Relaxed structures: WRu4NiAl2

Biaxial strain was applied to WRu4NiAl2 in the (10-10) plane. Positive strain is tensile. Indices refer to the conventional cell of the ordered crystal (R-3m). On the cubic axes of the simpler crystal in which W and Ni aren't told apart, (10-10) is of the type {211}. The atoms and the rest of the lattice relaxed, so that the only stress is the imposed one.

WRu4NiAl2 (R-3m), relaxed in HSE06:
{"group": "R-3m", "cell": {"a": 4.234, "c": 20.556}, "sites": [["Al", "6c", 0, 0, 0.2533], ["Ni", "3a", 0, 0, 0], ["Ru", "6c", 0, 0, 0.1258], ["Ru", "6c", 0, 0, 0.376], ["W", "3b", 0, 0, 0.5]]}

WRu4NiAl2 (R-3m), -2.4% biaxial strain in the (10-10) plane, relaxed in r2SCAN:
{"group": "C2/m", "cell": {"a": 7.509, "b": 4.149, "c": 7.192, "beta": 111.11}, "sites": [["Al", "4i", 0.2449, 0.5, 0.2422], ["Ni", "2a", 0, 0, 0], ["Ru", "4i", 0.1245, 0, 0.3746], ["Ru", "4i", 0.1261, 0.5, 0.8743], ["W", "2d", 0, 0.5, 0.5]]}

WRu4NiAl2 (R-3m), -2.4% biaxial strain in the (10-10) plane, relaxed in PBEsol:
{"group": "C2/m", "cell": {"a": 7.494, "b": 4.135, "c": 7.175, "beta": 111.32}, "sites": [["Al", "4i", 0.2446, 0.5, 0.2425], ["Ni", "2a", 0, 0, 0], ["Ru", "4i", 0.1242, 0, 0.3741], ["Ru", "4i", 0.1266, 0.5, 0.8748], ["W", "2d", 0, 0.5, 0.5]]}

WRu4NiAl2 (R-3m), -2.4% biaxial strain in the (10-10) plane, relaxed in HSE06:
{"group": "C2/m", "cell": {"a": 7.47, "b": 4.132, "c": 7.16, "beta": 110.94}, "sites": [["Al", "4i", 0.2449, 0.5, 0.2418], ["Ni", "2a", 0, 0, 0], ["Ru", "4i", 0.125, 0, 0.3764], ["Ru", "4i", 0.1257, 0.5, 0.8736], ["W", "2d", 0, 0.5, 0.5]]}

WRu4NiAl2 (R-3m), -1.2% biaxial strain in the (10-10) plane, relaxed in r2SCAN:
{"group": "C2/m", "cell": {"a": 7.433, "b": 4.2, "c": 7.244, "beta": 110.34}, "sites": [["Al", "4i", 0.2459, 0.5, 0.2412], ["Ni", "2a", 0, 0, 0], ["Ru", "4i", 0.1248, 0, 0.3751], ["Ru", "4i", 0.1251, 0.5, 0.8735], ["W", "2d", 0, 0.5, 0.5]]}

WRu4NiAl2 (R-3m), -1.2% biaxial strain in the (10-10) plane, relaxed in PBEsol:
{"group": "C2/m", "cell": {"a": 7.413, "b": 4.186, "c": 7.222, "beta": 110.44}, "sites": [["Al", "4i", 0.2458, 0.5, 0.2414], ["Ni", "2a", 0, 0, 0], ["Ru", "4i", 0.1246, 0, 0.3745], ["Ru", "4i", 0.1255, 0.5, 0.8739], ["W", "2d", 0, 0.5, 0.5]]}

WRu4NiAl2 (R-3m), -1.2% biaxial strain in the (10-10) plane, relaxed in HSE06:
{"group": "C2/m", "cell": {"a": 7.399, "b": 4.183, "c": 7.216, "beta": 110.27}, "sites": [["Al", "4i", 0.2458, 0.5, 0.241], ["Ni", "2a", 0, 0, 0], ["Ru", "4i", 0.1249, 0.5, 0.8728], ["Ru", "4i", 0.1254, 0, 0.3769], ["W", "2d", 0, 0.5, 0.5]]}

WRu4NiAl2 (R-3m), +1.2% biaxial strain in the (10-10) plane, relaxed in r2SCAN:
{"group": "C2/m", "cell": {"a": 7.296, "b": 4.302, "c": 7.358, "beta": 108.99}, "sites": [["Al", "4i", 0.2475, 0.5, 0.2391], ["Ni", "2a", 0, 0, 0], ["Ru", "4i", 0.1233, 0.5, 0.8718], ["Ru", "4i", 0.1255, 0, 0.376], ["W", "2d", 0, 0.5, 0.5]]}

WRu4NiAl2 (R-3m), +1.2% biaxial strain in the (10-10) plane, relaxed in PBEsol:
{"group": "C2/m", "cell": {"a": 7.27, "b": 4.288, "c": 7.328, "beta": 108.92}, "sites": [["Al", "4i", 0.2477, 0.5, 0.2391], ["Ni", "2a", 0, 0, 0], ["Ru", "4i", 0.1233, 0.5, 0.8722], ["Ru", "4i", 0.1254, 0, 0.3753], ["W", "2d", 0, 0.5, 0.5]]}

WRu4NiAl2 (R-3m), +1.2% biaxial strain in the (10-10) plane, relaxed in HSE06:
{"group": "C2/m", "cell": {"a": 7.272, "b": 4.285, "c": 7.334, "beta": 109.02}, "sites": [["Al", "4i", 0.2476, 0.5, 0.2392], ["Ni", "2a", 0, 0, 0], ["Ru", "4i", 0.123, 0.5, 0.8711], ["Ru", "4i", 0.1263, 0, 0.3781], ["W", "2d", 0, 0.5, 0.5]]}

WRu4NiAl2 (R-3m), +2.4% biaxial strain in the (10-10) plane, relaxed in r2SCAN:
{"group": "C2/m", "cell": {"a": 7.234, "b": 4.353, "c": 7.417, "beta": 108.36}, "sites": [["Al", "4i", 0.2483, 0.5, 0.238], ["Ni", "2a", 0, 0, 0], ["Ru", "4i", 0.1224, 0.5, 0.8708], ["Ru", "4i", 0.1259, 0, 0.3765], ["W", "2d", 0, 0.5, 0.5]]}

WRu4NiAl2 (R-3m), +2.4% biaxial strain in the (10-10) plane, relaxed in PBEsol:
{"group": "C2/m", "cell": {"a": 7.204, "b": 4.339, "c": 7.383, "beta": 108.21}, "sites": [["Al", "4i", 0.2486, 0.5, 0.2379], ["Ni", "2a", 0, 0, 0], ["Ru", "4i", 0.1222, 0.5, 0.8713], ["Ru", "4i", 0.1258, 0, 0.3758], ["W", "2d", 0, 0.5, 0.5]]}

WRu4NiAl2 (R-3m), +2.4% biaxial strain in the (10-10) plane, relaxed in HSE06:
{"group": "C2/m", "cell": {"a": 7.214, "b": 4.336, "c": 7.394, "beta": 108.39}, "sites": [["Al", "4i", 0.2485, 0.5, 0.2382], ["Ni", "2a", 0, 0, 0], ["Ru", "4i", 0.1217, 0.5, 0.8702], ["Ru", "4i", 0.1269, 0, 0.3787], ["W", "2d", 0, 0.5, 0.5]]}

WRu4NiAl2 (R-3m), +2.4% biaxial strain in the (10-10) plane, other dimensions held, relaxed in r2SCAN:
{"group": "C2/m", "cell": {"a": 7.362, "b": 4.353, "c": 7.455, "beta": 109.22}, "sites": [["Al", "4i", 0.2471, 0.5, 0.2388], ["Ni", "2a", 0, 0, 0], ["Ru", "4i", 0.1232, 0.5, 0.8704], ["Ru", "4i", 0.1256, 0, 0.3769], ["W", "2d", 0, 0.5, 0.5]]}

WRu4NiAl2 (R-3m), +2.4% biaxial strain in the (10-10) plane, other dimensions held, relaxed in PBEsol:
{"group": "C2/m", "cell": {"a": 7.339, "b": 4.339, "c": 7.429, "beta": 109.23}, "sites": [["Al", "4i", 0.2471, 0.5, 0.2386], ["Ni", "2a", 0, 0, 0], ["Ru", "4i", 0.1232, 0.5, 0.8707], ["Ru", "4i", 0.1254, 0, 0.3763], ["W", "2d", 0, 0.5, 0.5]]}

WRu4NiAl2 (R-3m), +2.4% biaxial strain in the (10-10) plane, other dimensions held, relaxed in HSE06:
{"group": "C2/m", "cell": {"a": 7.333, "b": 4.336, "c": 7.43, "beta": 109.21}, "sites": [["Al", "4i", 0.2471, 0.5, 0.2391], ["Ni", "2a", 0, 0, 0], ["Ru", "4i", 0.1236, 0.5, 0.8698], ["Ru", "4i", 0.1263, 0, 0.3791], ["W", "2d", 0, 0.5, 0.5]]}
